Relaxed structures: MgGa6Al

The amount of Sn in MgGa6Al was varied, by putting it in place of one Ga atom (next to 8 Ga and 4 Mg) in cells of 32, 16 and 8 atoms. In each cell the atoms and the lattice relaxed.

MgGa6Al (P4/mmm), relaxed in r2SCAN (our DFT code):
{"group": "P4/mmm", "cell": {"a": 4.212, "c": 7.894}, "sites": [["Al", "1b", 0, 0, 0.5], ["Ga", "1c", 0.5, 0.5, 0], ["Ga", "1d", 0.5, 0.5, 0.5], ["Ga", "4i", 0, 0.5, 0.2578], ["Mg", "1a", 0, 0, 0]]}

MgGa6Al (P4/mmm), relaxed in LDA (GPAW):
{"group": "P4/mmm", "cell": {"a": 4.169, "c": 7.867}, "sites": [["Al", "1b", 0, 0, 0.5], ["Ga", "1c", 0.5, 0.5, 0], ["Ga", "1d", 0.5, 0.5, 0.5], ["Ga", "4i", 0, 0.5, 0.2556], ["Mg", "1a", 0, 0, 0]]}

MgGa6Al (P4/mmm), relaxed in rSCAN (VASP):
{"group": "P4/mmm", "cell": {"a": 4.23, "c": 7.859}, "sites": [["Al", "1b", 0, 0, 0.5], ["Ga", "1c", 0.5, 0.5, 0], ["Ga", "1d", 0.5, 0.5, 0.5], ["Ga", "4i", 0, 0.5, 0.2592], ["Mg", "1a", 0, 0, 0]]}

MgGa6Al (P4/mmm), relaxed in HSE06 (our DFT code):
{"group": "P4/mmm", "cell": {"a": 4.271, "c": 7.93}, "sites": [["Al", "1b", 0, 0, 0.5], ["Ga", "1c", 0.5, 0.5, 0], ["Ga", "1d", 0.5, 0.5, 0.5], ["Ga", "4i", 0, 0.5, 0.2575], ["Mg", "1a", 0, 0, 0]]}

Sn substituting for Ga (next to 8 Ga and 4 Mg) in MgGa6Al (P4/mmm), 4.17% Sn, relaxed in r2SCAN (our DFT code):
{"group": "I4/mmm", "cell": {"a": 8.28, "c": 16.628}, "sites": [["Al", "8f", 0.25, 0.25, 0.25], ["Ga", "2a", 0, 0, 0], ["Ga", "4c", 0, 0.5, 0], ["Ga", "4d", 0, 0.5, 0.25], ["Ga", "4e", 0, 0, 0.2536], ["Ga", "16n", 0, 0.2479, 0.1288], ["Ga", "16n", 0, 0.2592, 0.3708], ["Mg", "8h", 0.2436, 0.2436, 0], ["Sn", "2b", 0, 0, 0.5]]}

Sn substituting for Ga (next to 8 Ga and 4 Mg) in MgGa6Al (P4/mmm), 4.17% Sn, relaxed in PBEsol (our DFT code):
{"group": "I4/mmm", "cell": {"a": 8.295, "c": 16.568}, "sites": [["Al", "8f", 0.25, 0.25, 0.25], ["Ga", "2a", 0, 0, 0], ["Ga", "4c", 0, 0.5, 0], ["Ga", "4d", 0, 0.5, 0.25], ["Ga", "4e", 0, 0, 0.2541], ["Ga", "16n", 0, 0.2474, 0.1287], ["Ga", "16n", 0, 0.2594, 0.3712], ["Mg", "8h", 0.2439, 0.2439, 0], ["Sn", "2b", 0, 0, 0.5]]}

Sn substituting for Ga (next to 8 Ga and 4 Mg) in MgGa6Al (P4/mmm), 4.17% Sn, relaxed in HSE06 (our DFT code):
{"group": "I4/mmm", "cell": {"a": 8.361, "c": 16.798}, "sites": [["Al", "8f", 0.25, 0.25, 0.25], ["Ga", "2a", 0, 0, 0], ["Ga", "4c", 0, 0.5, 0], ["Ga", "4d", 0, 0.5, 0.25], ["Ga", "4e", 0, 0, 0.2536], ["Ga", "16n", 0, 0.2481, 0.1286], ["Ga", "16n", 0, 0.2588, 0.3713], ["Mg", "8h", 0.2443, 0.2443, 0], ["Sn", "2b", 0, 0, 0.5]]}

Sn substituting for Ga (next to 8 Ga and 4 Mg) in MgGa6Al (P4/mmm), 8.33% Sn, relaxed in r2SCAN (our DFT code):
{"group": "I4/mmm", "cell": {"a": 5.95, "c": 16.461}, "sites": [["Al", "4d", 0, 0.5, 0.25], ["Ga", "2b", 0, 0, 0.5], ["Ga", "4e", 0, 0, 0.2403], ["Ga", "16m", 0.2379, 0.2379, 0.3681], ["Mg", "4c", 0, 0.5, 0], ["Sn", "2a", 0, 0, 0]]}

Sn substituting for Ga (next to 8 Ga and 4 Mg) in MgGa6Al (P4/mmm), 8.33% Sn, relaxed in PBEsol (our DFT code):
{"group": "I4/mmm", "cell": {"a": 5.958, "c": 16.381}, "sites": [["Al", "4d", 0, 0.5, 0.25], ["Ga", "2b", 0, 0, 0.5], ["Ga", "4e", 0, 0, 0.2408], ["Ga", "16m", 0.2387, 0.2387, 0.3687], ["Mg", "4c", 0, 0.5, 0], ["Sn", "2a", 0, 0, 0]]}

Sn substituting for Ga (next to 8 Ga and 4 Mg) in MgGa6Al (P4/mmm), 8.33% Sn, relaxed in HSE06 (our DFT code):
{"group": "I4/mmm", "cell": {"a": 6.012, "c": 16.587}, "sites": [["Al", "4d", 0, 0.5, 0.25], ["Ga", "2b", 0, 0, 0.5], ["Ga", "4e", 0, 0, 0.241], ["Ga", "16m", 0.2391, 0.2391, 0.3688], ["Mg", "4c", 0, 0.5, 0], ["Sn", "2a", 0, 0, 0]]}

Sn substituting for Ga (next to 8 Ga and 4 Mg) in MgGa6Al (P4/mmm), 16.7% Sn, relaxed in r2SCAN (our DFT code):
8
Lattice="4.3355 0 0 0 4.3355 0 0 0 8.0506" pbc="T T T"
Mg 0 0 0
Sn 2.168 2.168 0
Ga 2.168 0 2.18
Ga 0 2.168 2.18
Al 0 0 4.025
Ga 2.168 2.168 4.025
Ga 2.168 0 5.87
Ga 0 2.168 5.87

Sn substituting for Ga (next to 8 Ga and 4 Mg) in MgGa6Al (P4/mmm), 16.7% Sn, relaxed in PBEsol (our DFT code):
8
Lattice="4.3389 0 0 0 4.3389 0 0 0 8.0002" pbc="T T T"
Mg 0 0 0
Sn 2.169 2.169 0
Ga 2.169 0 2.162
Ga 0 2.169 2.162
Al 0 0 4
Ga 2.169 2.169 4
Ga 2.169 0 5.839
Ga 0 2.169 5.839

Sn substituting for Ga (next to 8 Ga and 4 Mg) in MgGa6Al (P4/mmm), 16.7% Sn, relaxed in LDA (GPAW):
8
Lattice="4.3 0 0 0 4.3 0 0 0 7.9279" pbc="T T T"
Mg 0 0 0
Sn 2.15 2.15 0
Ga 2.15 0 2.132
Ga 0 2.15 2.132
Al 0 0 3.964
Ga 2.15 2.15 3.964
Ga 2.15 0 5.796
Ga 0 2.15 5.796

Sn substituting for Ga (next to 8 Ga and 4 Mg) in MgGa6Al (P4/mmm), 16.7% Sn, relaxed in rSCAN (VASP):
8
Lattice="4.3502 0 0 0 4.3502 0 0 0 8.0575" pbc="T T T"
Mg 0 0 0
Sn 2.175 2.175 0
Ga 2.175 0 2.184
Ga 0 2.175 2.184
Al 0 0 4.029
Ga 2.175 2.175 4.029
Ga 2.175 0 5.873
Ga 0 2.175 5.873

Sn substituting for Ga (next to 8 Ga and 4 Mg) in MgGa6Al (P4/mmm), 16.7% Sn, relaxed in HSE06 (our DFT code):
8
Lattice="4.3749 0 0 0 4.3749 0 0 0 8.1071" pbc="T T T"
Mg 0 0 0
Sn 2.187 2.187 0
Ga 2.187 0 2.187
Ga 0 2.187 2.187
Al 0 0 4.054
Ga 2.187 2.187 4.054
Ga 2.187 0 5.921
Ga 0 2.187 5.921
